Computed properties of Na4PbCTe (R3m)

This crystal was built from K4PbCSe (R3m; itself made from K4CdP2 by substitution) by replacing Se by Te, then replacing K by Na.

GPAW relaxed the cell in PBE, with GPAW's PBE PAW data sets, plane waves to 550 eV, Gaussian smearing of 0.02 eV. That geometry also served for the hybrid HSEsol (VASP) and PBEsol+D3(BJ) (VASP).

Computing times, on virtual CPUs of a shared server
Method | k-points | One run
PBE (GPAW) | 7×7×7 | 6 min on 8 CPUs
PBEsol+D3(BJ) (VASP) | 7×7×7 | not given
HSEsol (VASP) | 4×4×4 | not given
One run is the wall time to compute the 7-atom cell from scratch, at fixed geometry with those k-points, plus any analysis of its bands, orbitals and charges, which differs between methods.

A machine-learned potential finds that this structure, once disturbed, distorts and gains at least 51 meV per atom. Spin-orbit coupling is left out of the properties listed below, though the crystal holds Pb and Te. The formation energy's elemental references include diamond-cubic C.

The crystal is trigonal (R3m). Its primitive cell in POSCAR format:
Na4PbCTe
1.0
4.9464 0 0
-2.4732 -4.2837 0
0 2.8558 -10.9154
C Na Te Pb
1 4 1 1
Direct
0.3987 0.7974 0.1961
0.0716 0.1432 0.2148
0.3201 0.6401 0.9602
0.7126 0.4253 0.1379
0.916 0.832 0.7481
0.6183 0.2365 0.8548
0.4627 0.9254 0.3881

In PBE it is unstable against its elements.

Property | Method and value
Band gap (eV) | PBE gives 0.93, HSEsol gives 1.60, PBEsol+D3(BJ) gives 0.88
Formation energy (eV/atom) | PBE gives 0.085
Volume per atom (Å³) | PBE gives 33.04
Harmonic-mean electron mass (m_e) | PBEsol+D3(BJ) gives 0.948

In PBE the gap is indirect; the valence edge is mainly C p, Pb p and Te p; the conduction edge is mainly Pb p and C p. Local-orbital WC in the program SIESTA disagrees on the volume per atom, giving 30.14 Å³. The machine-learned potential PET-OMat-S+D3(BJ) has no result, as it relaxes the crystal to another structure.